Relaxed structures: SnGe2C

In SnGe2C, one Ge atom in 14 (next to 3 Ge and 1 Sn) was replaced by Si or Ga. All runs used one cell of 28 atoms, in which the atoms and the lattice relaxed.

Si substituting for Ge (next to 3 Ge and 1 Sn) in SnGe2C (R3m), 1 in 14, relaxed in PBEsol (VASP):
{"group": "R3", "cell": {"a": 9.956, "c": 18.723}, "sites": [["C", "3a", 0, 0, 0.5773], ["C", "9b", 0.0476, 0.2377, 0.2435], ["C", "9b", 0.1431, 0.714, 0.5774], ["Ge", "3a", 0, 0, 0.6837], ["Ge", "9b", 0.0484, 0.2382, 0.35], ["Ge", "9b", 0.0485, 0.2391, 0.734], ["Ge", "9b", 0.143, 0.7152, 0.0676], ["Ge", "9b", 0.1453, 0.7132, 0.684], ["Si", "3a", 0, 0, 0.0665], ["Sn", "3a", 0, 0, 0.2062], ["Sn", "9b", 0.0474, 0.2381, 0.8743], ["Sn", "9b", 0.1425, 0.714, 0.208]]}

Ga substituting for Ge (next to 3 Ge and 1 Sn) in SnGe2C (R3m), 1 in 14, relaxed in PBEsol (VASP):
{"group": "R3", "cell": {"a": 9.92, "c": 18.893}, "sites": [["C", "3a", 0, 0, 0.5774], ["C", "9b", 0.0473, 0.2382, 0.2451], ["C", "9b", 0.142, 0.7144, 0.5767], ["Ga", "3a", 0, 0, 0.0701], ["Ge", "3a", 0, 0, 0.6828], ["Ge", "9b", 0.0465, 0.2384, 0.35], ["Ge", "9b", 0.0504, 0.2396, 0.7344], ["Ge", "9b", 0.1407, 0.7133, 0.0677], ["Ge", "9b", 0.1464, 0.7129, 0.682], ["Sn", "3a", 0, 0, 0.2067], ["Sn", "9b", 0.0477, 0.2384, 0.8742], ["Sn", "9b", 0.1431, 0.7153, 0.2076]]}
